Relaxed structures: CoMnO3

In CoMnO3, one Mn atom in 8 was replaced by V or Fe. All runs used one cell of 40 atoms, in which the atoms and the lattice relaxed.

V substituting for Mn in CoMnO3 (R-3), 1 in 8, spin-polarized, relaxed in r2SCAN:
{"group": "R3", "cell": {"a": 9.823, "c": 13.652}, "sites": [["Co", "3a", 0, 0, 0.1417], ["Co", "3a", 0, 0, 0.8582], ["Co", "9b", 0.0019, 0.501, 0.8578], ["Co", "9b", 0.1674, 0.3351, 0.4749], ["Mn", "3a", 0, 0, 0.344], ["Mn", "9b", 0.1661, 0.8318, 0.6775], ["Mn", "9b", 0.1662, 0.3335, 0.9899], ["O", "9b", 0.0081, 0.3242, 0.0779], ["O", "9b", 0.0093, 0.8249, 0.0782], ["O", "9b", 0.0099, 0.8502, 0.7451], ["O", "9b", 0.0166, 0.6742, 0.5892], ["O", "9b", 0.0188, 0.1772, 0.5877], ["O", "9b", 0.1579, 0.009, 0.2557], ["O", "9b", 0.1579, 0.4832, 0.589], ["O", "9b", 0.1752, 0.1569, 0.4119], ["V", "3a", 0, 0, 0.6516]]}

V substituting for Mn in CoMnO3 (R-3), 1 in 8, spin-polarized, relaxed in PBEsol:
{"group": "R3", "cell": {"a": 9.625, "c": 13.686}, "sites": [["Co", "3a", 0, 0, 0.146], ["Co", "3a", 0, 0, 0.8534], ["Co", "9b", 0.0042, 0.5032, 0.8528], ["Co", "9b", 0.1676, 0.8321, 0.4793], ["Mn", "3a", 0, 0, 0.3464], ["Mn", "9b", 0.1664, 0.8322, 0.6795], ["Mn", "9b", 0.1666, 0.3335, 0.9877], ["O", "9b", 0.0065, 0.8469, 0.7456], ["O", "9b", 0.0069, 0.3483, 0.7459], ["O", "9b", 0.0081, 0.8273, 0.0787], ["O", "9b", 0.0104, 0.1713, 0.5884], ["O", "9b", 0.0156, 0.6755, 0.5877], ["O", "9b", 0.1579, 0.0067, 0.255], ["O", "9b", 0.1599, 0.4847, 0.5878], ["O", "9b", 0.1725, 0.6812, 0.0794], ["V", "3a", 0, 0, 0.6508]]}

Fe substituting for Mn in CoMnO3 (R-3), 1 in 8, spin-polarized, relaxed in r2SCAN:
{"group": "R3", "cell": {"a": 9.83, "c": 13.621}, "sites": [["Co", "3a", 0, 0, 0.1419], ["Co", "3a", 0, 0, 0.8548], ["Co", "9b", 0.0018, 0.4993, 0.8589], ["Co", "9b", 0.1685, 0.8314, 0.4749], ["Fe", "3a", 0, 0, 0.6471], ["Mn", "3a", 0, 0, 0.3448], ["Mn", "9b", 0.0001, 0.4996, 0.6568], ["Mn", "9b", 0.1659, 0.831, 0.6777], ["O", "9b", 0.0071, 0.3235, 0.0778], ["O", "9b", 0.0094, 0.8464, 0.7465], ["O", "9b", 0.0101, 0.8251, 0.0793], ["O", "9b", 0.0158, 0.6737, 0.5899], ["O", "9b", 0.024, 0.1858, 0.5843], ["O", "9b", 0.1581, 0.0098, 0.256], ["O", "9b", 0.1599, 0.4863, 0.5893], ["O", "9b", 0.1753, 0.1567, 0.4124]]}

Fe substituting for Mn in CoMnO3 (R-3), 1 in 8, spin-polarized, relaxed in PBEsol:
{"group": "R3", "cell": {"a": 9.619, "c": 13.626}, "sites": [["Co", "3a", 0, 0, 0.1449], ["Co", "3a", 0, 0, 0.8536], ["Co", "9b", 0.0001, 0.4998, 0.8552], ["Co", "9b", 0.1665, 0.8327, 0.4782], ["Fe", "3a", 0, 0, 0.6515], ["Mn", "3a", 0, 0, 0.346], ["Mn", "9b", 0.0002, 0.5006, 0.3461], ["Mn", "9b", 0.0003, 0.5001, 0.6543], ["O", "9b", 0.0057, 0.8471, 0.7467], ["O", "9b", 0.0066, 0.3481, 0.7456], ["O", "9b", 0.0087, 0.8266, 0.0796], ["O", "9b", 0.0148, 0.6756, 0.5881], ["O", "9b", 0.0155, 0.177, 0.586], ["O", "9b", 0.1584, 0.0066, 0.2545], ["O", "9b", 0.1611, 0.4858, 0.588], ["O", "9b", 0.1732, 0.6819, 0.0792]]}
